Relaxed structures: Ca2Pt2Ga

In Ca2Pt2Ga, one Ga atom in 6 was replaced by Li or Al. All runs used one cell of 30 atoms, in which the atoms and the lattice relaxed.

Ca2Pt2Ga (P-1), relaxed in r2SCAN:
{"group": "P-1", "cell": {"a": 5.657, "b": 5.665, "c": 7.782, "alpha": 100.83, "beta": 90.03, "gamma": 119.95}, "sites": [["Ca", "2i", 0.0131, 0.2996, 0.1497], ["Ca", "2i", 0.2864, 0.2997, 0.6496], ["Ga", "2i", 0.373, 0, 0.2499], ["Pt", "2i", 0.2357, 0.7395, 0.497], ["Pt", "2i", 0.4962, 0.2606, 0.0031]]}

Ca2Pt2Ga (P-1), relaxed in PBEsol:
{"group": "P-1", "cell": {"a": 5.617, "b": 5.618, "c": 7.754, "alpha": 100.94, "beta": 90.04, "gamma": 119.99}, "sites": [["Ca", "2i", 0.0125, 0.2991, 0.1496], ["Ca", "2i", 0.2865, 0.2993, 0.6495], ["Ga", "2i", 0.3711, 0.9999, 0.2499], ["Pt", "2i", 0.2354, 0.7389, 0.497], ["Pt", "2i", 0.4965, 0.2613, 0.0031]]}

Ca2Pt2Ga (P-1), relaxed in HSE06:
{"group": "P-1", "cell": {"a": 5.687, "b": 5.689, "c": 7.796, "alpha": 79.3, "beta": 79.34, "gamma": 60.09}, "sites": [["Ca", "2i", 0.0149, 0.2857, 0.3501], ["Ca", "2i", 0.2858, 0.0147, 0.85], ["Ga", "2i", 0.3768, 0.6233, 0.2499], ["Pt", "2i", 0.2363, 0.5045, 0.0033], ["Pt", "2i", 0.4955, 0.7635, 0.4968]]}

Ca2Pt2Ga (P-1), relaxed in HSEsol:
{"group": "P-1", "cell": {"a": 5.628, "b": 5.63, "c": 7.728, "alpha": 79.26, "beta": 79.3, "gamma": 60.09}, "sites": [["Ca", "2i", 0.0143, 0.286, 0.3502], ["Ca", "2i", 0.2862, 0.014, 0.8501], ["Ga", "2i", 0.3757, 0.6244, 0.2499], ["Pt", "2i", 0.2365, 0.5045, 0.0032], ["Pt", "2i", 0.4956, 0.7632, 0.4969]]}

Li substituting for Ga in Ca2Pt2Ga (P-1), 1 in 6, relaxed in r2SCAN:
30
Lattice="3.2061 -2.8255 7.5998 -1.7165 5.6426 7.6215 -4.9189 -8.466 0.0272" pbc="T T T"
Ca -2.065 -6.424 2.663
Ca -2.071 -0.782 2.685
Pt -2.127 -3.605 3.801
Pt 0.418 -2.045 3.837
Pt -4.483 -4.894 3.889
Ca 0.358 0.768 4.957
Li -1.288 -7.835 5.724
Ga -1.277 -2.127 5.719
Ga -1.293 3.539 5.715
Ca -2.949 -4.856 6.525
Ca 1.999 -2.031 6.467
Ca -2.93 0.767 6.488
Pt 1.914 -4.892 7.559
Pt -0.435 -3.597 7.645
Pt -2.996 -2.058 7.582
Pt -0.436 2.061 7.647
Pt -3.014 -7.712 7.667
Pt -5.358 -0.78 7.728
Ca -0.499 -0.771 8.747
Ca -0.493 -6.428 8.78
Ca -5.433 -3.589 8.773
Ga -2.144 -3.531 9.505
Ga -2.156 2.134 9.522
Ga -2.13 -9.156 9.563
Ca -3.787 -6.399 10.313
Pt -3.855 -3.585 11.351
Pt -1.274 -2.072 11.402
Pt 1.07 -0.768 11.385
Ca -1.332 0.789 12.527
Ca -1.371 -4.855 12.564

Li substituting for Ga in Ca2Pt2Ga (P-1), 1 in 6, relaxed in PBEsol:
30
Lattice="3.1652 -2.8052 7.5638 -1.7116 5.6007 7.5921 -4.8727 -8.4036 0.0347" pbc="T T T"
Ca -2.05 -6.377 2.654
Ca -2.057 -0.778 2.679
Pt -2.116 -3.576 3.787
Pt 0.413 -2.032 3.82
Pt -4.445 -4.858 3.88
Ca 0.348 0.762 4.936
Li -1.284 -7.745 5.702
Ga -1.273 -2.1 5.697
Ga -1.288 3.523 5.695
Ca 1.973 -2.017 6.436
Ca -2.929 -4.821 6.501
Ca -2.912 0.76 6.465
Pt 1.884 -4.858 7.527
Pt -2.995 -7.662 7.638
Pt -0.44 -3.57 7.612
Pt -2.982 -2.044 7.554
Pt -0.439 2.045 7.616
Pt -5.322 -0.77 7.697
Ca -0.503 -6.383 8.743
Ca -5.395 -3.562 8.747
Ca -0.507 -0.768 8.712
Ga -2.124 -9.106 9.528
Ga -2.139 -3.518 9.467
Ga -2.148 2.106 9.486
Ca -3.763 -6.355 10.275
Pt -3.833 -3.556 11.315
Pt 1.04 -0.763 11.341
Pt -1.281 -2.062 11.358
Ca -1.38 -4.819 12.516
Ca -1.34 0.782 12.478

Li substituting for Ga in Ca2Pt2Ga (P-1), 1 in 6, relaxed in HSE06:
30
Lattice="3.2278 -2.8462 7.6301 -1.7071 5.6813 7.642 -4.9313 -8.5255 0.0195" pbc="T T T"
Ca -2.069 -6.463 2.668
Ca -2.076 -0.783 2.69
Pt -2.119 -3.63 3.808
Pt -4.494 -4.93 3.896
Pt 0.418 -2.06 3.851
Ca 0.372 0.767 4.975
Li -1.281 -7.899 5.74
Ga -1.268 -2.167 5.736
Ga -1.285 3.54 5.732
Ca -2.945 -4.899 6.537
Ca 2.012 -2.054 6.488
Ca -2.928 0.765 6.503
Pt 1.939 -4.928 7.586
Pt -2.983 -2.075 7.598
Pt -3.007 -7.77 7.689
Pt -0.431 -3.625 7.672
Pt -5.365 -0.787 7.744
Pt -0.432 2.075 7.674
Ca -0.475 -6.469 8.809
Ca -5.428 -3.61 8.791
Ca -0.481 -0.773 8.775
Ga -2.136 -3.531 9.533
Ga -2.144 2.172 9.55
Ga -2.117 -9.193 9.588
Ca -3.783 -6.44 10.34
Pt -3.839 -3.61 11.378
Pt -1.256 -2.09 11.433
Pt 1.104 -0.777 11.422
Ca -1.349 -4.898 12.603
Ca -1.312 0.784 12.568

Li substituting for Ga in Ca2Pt2Ga (P-1), 1 in 6, relaxed in HSEsol:
30
Lattice="3.1889 -2.8162 7.5592 -1.6945 5.6219 7.5746 -4.8801 -8.4362 0.0225" pbc="T T T"
Ca -2.048 -6.398 2.643
Ca -2.056 -0.778 2.668
Pt -2.097 -3.591 3.777
Pt 0.41 -2.039 3.815
Pt -4.45 -4.881 3.864
Ca 0.364 0.761 4.93
Li -1.272 -7.802 5.688
Ga -1.259 -2.137 5.685
Ga -1.275 3.511 5.681
Ca 1.988 -2.03 6.428
Ca -2.901 0.758 6.446
Ca -2.919 -4.845 6.483
Pt 1.914 -4.879 7.516
Pt -2.957 -2.055 7.533
Pt -2.981 -7.69 7.623
Pt -0.433 -3.585 7.602
Pt -0.434 2.055 7.604
Pt -5.316 -0.776 7.675
Ca -0.477 -6.404 8.732
Ca -5.379 -3.573 8.716
Ca -0.482 -0.767 8.696
Ga -2.12 -3.503 9.449
Ga -2.101 -9.106 9.504
Ga -2.128 2.141 9.465
Ca -3.749 -6.374 10.25
Pt -3.806 -3.57 11.279
Pt -1.252 -2.07 11.33
Pt 1.086 -0.767 11.32
Ca -1.346 -4.844 12.49
Ca -1.307 0.779 12.454

Al substituting for Ga in Ca2Pt2Ga (P-1), 1 in 6, relaxed in r2SCAN:
30
Lattice="3.2361 -2.8361 7.5899 -1.6744 5.6667 7.5884 -4.9119 -8.5036 0.0029" pbc="T T T"
Ca -2.059 -6.436 2.66
Ca -2.058 -0.772 2.659
Pt -4.476 -4.912 3.815
Pt -2.108 -3.594 3.774
Pt 0.437 -2.074 3.816
Ca 0.374 0.772 4.923
Al -1.256 -7.862 5.695
Ga -1.256 -2.118 5.697
Ga -1.257 3.553 5.689
Ca -2.9 -4.888 6.457
Ca 2.003 -2.072 6.46
Ca -2.885 0.772 6.458
Pt -2.931 -7.734 7.541
Pt 1.961 -4.91 7.568
Pt -0.403 -3.594 7.622
Pt -2.951 -2.075 7.574
Pt -5.309 -0.755 7.6
Pt -0.391 2.073 7.607
Ca -0.452 -6.438 8.735
Ca -5.371 -3.611 8.724
Ca -0.455 -0.772 8.727
Ga -2.097 -9.221 9.483
Ga -2.097 -3.551 9.495
Ga -2.088 2.114 9.484
Ca -3.732 -6.442 10.247
Pt -3.792 -3.589 11.377
Pt -1.256 -2.066 11.434
Pt 1.118 -0.76 11.358
Ca -1.282 -4.911 12.517
Ca -1.284 0.779 12.517

Al substituting for Ga in Ca2Pt2Ga (P-1), 1 in 6, relaxed in PBEsol:
30
Lattice="3.1952 -2.8155 7.5533 -1.673 5.6244 7.5598 -4.8695 -8.4407 0.0117" pbc="T T T"
Ca -2.044 -6.391 2.654
Ca -2.042 -0.769 2.653
Pt -4.44 -4.876 3.807
Pt -2.1 -3.568 3.763
Pt 0.43 -2.058 3.8
Ca 0.359 0.768 4.902
Al -1.255 -7.787 5.674
Ga -1.254 -2.092 5.676
Ga -1.255 3.536 5.668
Ca -2.882 -4.851 6.437
Ca 1.979 -2.054 6.431
Ca -2.869 0.768 6.438
Pt -2.925 -7.679 7.52
Pt 1.927 -4.874 7.534
Pt -2.942 -2.06 7.547
Pt -0.408 -3.568 7.591
Pt -5.273 -0.75 7.579
Pt -0.398 2.057 7.577
Ca -0.466 -6.394 8.699
Ca -5.342 -3.587 8.696
Ca -0.469 -0.77 8.69
Ga -2.095 -9.164 9.449
Ga -2.087 2.088 9.449
Ga -2.095 -3.536 9.459
Ca -3.716 -6.397 10.214
Pt -3.782 -3.563 11.335
Pt 1.086 -0.755 11.31
Pt -1.259 -2.053 11.385
Ca -1.295 -4.872 12.467
Ca -1.298 0.773 12.467

Al substituting for Ga in Ca2Pt2Ga (P-1), 1 in 6, relaxed in HSE06:
30
Lattice="3.259 -2.8542 7.6133 -1.665 5.7035 7.603 -4.9271 -8.5595 -0.0061" pbc="T T T"
Ca -2.065 -6.471 2.661
Ca -2.063 -0.771 2.66
Pt -4.491 -4.945 3.816
Pt -2.1 -3.617 3.778
Pt 0.438 -2.087 3.828
Ca 0.389 0.771 4.937
Al -1.25 -7.93 5.706
Ga -1.249 -2.154 5.708
Ga -1.25 3.554 5.7
Ca -2.898 -4.929 6.463
Ca 2.017 -2.092 6.476
Ca -2.886 0.77 6.466
Pt -2.918 -7.787 7.551
Pt 1.988 -4.942 7.588
Pt -0.398 -3.617 7.641
Pt -2.939 -2.089 7.585
Pt -5.32 -0.758 7.606
Pt -0.384 2.086 7.625
Ca -5.367 -3.628 8.737
Ca -0.437 -0.77 8.749
Ca -0.435 -6.474 8.755
Ga -2.087 -9.26 9.501
Ga -2.087 -3.554 9.514
Ga -2.076 2.15 9.503
Ca -3.729 -6.477 10.262
Pt -3.774 -3.61 11.399
Pt 1.148 -0.764 11.385
Pt -1.248 -2.082 11.461
Ca -1.26 -4.95 12.548
Ca -1.264 0.774 12.547

Al substituting for Ga in Ca2Pt2Ga (P-1), 1 in 6, relaxed in HSEsol:
30
Lattice="3.2211 -2.825 7.5454 -1.6529 5.6444 7.538 -4.8768 -8.471 -0.0026" pbc="T T T"
Ca -2.044 -6.407 2.639
Ca -2.042 -0.767 2.638
Pt -2.08 -3.579 3.748
Pt -4.448 -4.895 3.786
Pt 0.43 -2.067 3.794
Ca 0.379 0.766 4.893
Al -1.241 -7.837 5.657
Ga -1.24 -2.125 5.66
Ga -1.241 3.524 5.651
Ca -2.873 -4.874 6.411
Ca 1.994 -2.068 6.42
Ca -2.858 0.765 6.413
Pt -2.896 -7.708 7.493
Pt 1.963 -4.893 7.522
Pt -2.913 -2.069 7.521
Pt -5.27 -0.751 7.546
Pt -0.4 -3.579 7.574
Pt -0.387 2.066 7.558
Ca -0.437 -6.411 8.681
Ca -5.32 -3.595 8.664
Ca -0.439 -0.766 8.672
Ga -2.071 -9.172 9.421
Ga -2.072 -3.524 9.432
Ga -2.062 2.12 9.422
Ca -3.696 -6.414 10.177
Pt -3.743 -3.574 11.3
Pt 1.131 -0.756 11.286
Pt -1.239 -2.062 11.357
Ca -1.257 -4.896 12.438
Ca -1.259 0.77 12.437
